Relaxed structures: ZrTiSi2

Films of ZrTiSi2 with (010) faces were cut to different thicknesses. Each has the bulk's composition, and bare surfaces. Indices refer to the conventional cell of the ordered crystal (Pmc21). The in-plane lattice was held at the bulk's, and all atoms relaxed.

ZrTiSi2 (Pmc21), relaxed in PBE (VASP):
{"group": "Pmc2_1", "cell": {"a": 3.728, "b": 5.182, "c": 6.813}, "sites": [["Si", "2a", 0, 0.3963, 0.0436], ["Si", "2b", 0.5, 0.1154, 0.9575], ["Ti", "2b", 0.5, 0.3746, 0.3235], ["Zr", "2a", 0, 0.1219, 0.6754]]}

The (010) surface of ZrTiSi2 (Pmc21), 5.2 Å film, relaxed in PBE (VASP):
8
Lattice="6.8126 0 0 0 3.7279 0 0 0 16.9858" pbc="T T F"
Si 0.18 1.864 6.375
Zr 2.261 0 6.682
Si 6.539 0 7.822
Ti 4.645 1.864 8.007
Ti 1.239 1.864 8.979
Si 3.132 0 9.163
Zr 5.667 0 10.304
Si 3.587 1.864 10.611

The (010) surface of ZrTiSi2 (Pmc21), 10.4 Å film, relaxed in PBE (VASP):
16
Lattice="6.8126 0 0 0 3.7279 0 0 0 22.1679" pbc="T T F"
Si 0.157 1.864 6.422
Zr 2.254 0 6.602
Si 6.56 0 7.855
Ti 4.579 1.864 7.922
Si 3.102 0 9.056
Ti 1.238 1.864 9.13
Zr 5.652 0 10.396
Si 3.707 1.864 10.507
Si 0.3 1.864 11.661
Zr 2.246 0 11.772
Ti 4.645 1.864 13.038
Si 6.509 0 13.112
Ti 1.173 1.864 14.246
Si 3.154 0 14.313
Zr 5.66 0 15.566
Si 3.564 1.864 15.746

The (010) surface of ZrTiSi2 (Pmc21), 15.5 Å film, relaxed in PBE (VASP):
24
Lattice="6.8126 0 0 0 3.7279 0 0 0 27.3499" pbc="T T F"
Si 0.157 1.864 6.427
Zr 2.246 0 6.592
Si 6.553 0 7.859
Ti 4.587 1.864 7.92
Si 3.102 0 9.039
Ti 1.236 1.864 9.126
Zr 5.644 0 10.409
Si 3.701 1.864 10.491
Zr 2.222 0 11.732
Si 0.297 1.864 11.666
Ti 4.609 1.864 13.025
Si 6.521 0 13.121
Si 3.114 0 14.229
Ti 1.202 1.864 14.325
Zr 5.629 0 15.618
Si 3.704 1.864 15.684
Zr 2.237 0 16.941
Si 0.295 1.864 16.859
Ti 4.642 1.864 18.223
Si 6.508 0 18.311
Ti 1.181 1.864 19.43
Si 3.147 0 19.491
Zr 5.652 0 20.758
Si 3.564 1.864 20.923
